Relaxed structures: Mo4S3Se3Te2

One point defect at a time was put into Mo4S3Se3Te2: Se-on-S antisite (site 1 of 3); Te-on-Se antisite (site 1 of 3). The perfect cell has 36 atoms. Its lattice was held, and the atoms relaxed.

A neutral Se-on-S antisite (site 1 of 3) in Mo4S3Se3Te2 (P3m1), 36-atom cell, relaxed in PBE+D3(BJ) (GPAW):
{"group": "P31m", "cell": {"a": 5.673, "c": 25.445}, "sites": [["Mo", "1a", 0, 0, 0.3875], ["Mo", "1a", 0, 0, 0.8628], ["Mo", "2b", "1/3", "2/3", 0.3875], ["Mo", "2b", "1/3", "2/3", 0.8629], ["Mo", "3c", 0, 0.6621, 0.6272], ["Mo", "3c", 0, 0.6667, 0.1261], ["S", "1a", 0, 0, 0.5685], ["S", "2b", "1/3", "2/3", 0.5668], ["S", "2b", "1/3", "2/3", 0.6872], ["S", "3c", 0, 0.6661, 0.8035], ["Se", "1a", 0, 0, 0.1914], ["Se", "1a", 0, 0, 0.693], ["Se", "2b", "1/3", "2/3", 0.1914], ["Se", "3c", 0, 0.6668, 0.9291], ["Se", "3c", 0, 0.6668, 0.4527], ["Te", "1a", 0, 0, 0.0509], ["Te", "2b", "1/3", "2/3", 0.0509], ["Te", "3c", 0, 0.6666, 0.3123]]}

A neutral Te-on-Se antisite (site 1 of 3) in Mo4S3Se3Te2 (P3m1), 36-atom cell, relaxed in PBE+D3(BJ) (GPAW):
{"group": "P31m", "cell": {"a": 5.673, "c": 25.445}, "sites": [["Mo", "1a", 0, 0, 0.1249], ["Mo", "1a", 0, 0, 0.6304], ["Mo", "2b", "1/3", "2/3", 0.1249], ["Mo", "2b", "1/3", "2/3", 0.6306], ["Mo", "3c", 0, 0.3333, 0.8623], ["Mo", "3c", 0, 0.3393, 0.3856], ["S", "1a", 0, 0, 0.8029], ["S", "2b", "1/3", "2/3", 0.8029], ["S", "3c", 0, 0.3331, 0.6904], ["S", "3c", 0, 0.3343, 0.5705], ["Se", "1a", 0, 0, 0.9285], ["Se", "2b", "1/3", "2/3", 0.4513], ["Se", "2b", "1/3", "2/3", 0.9285], ["Se", "3c", 0, 0.333, 0.1902], ["Te", "1a", 0, 0, 0.312], ["Te", "1a", 0, 0, 0.459], ["Te", "2b", "1/3", "2/3", 0.3098], ["Te", "3c", 0, 0.3334, 0.0498]]}
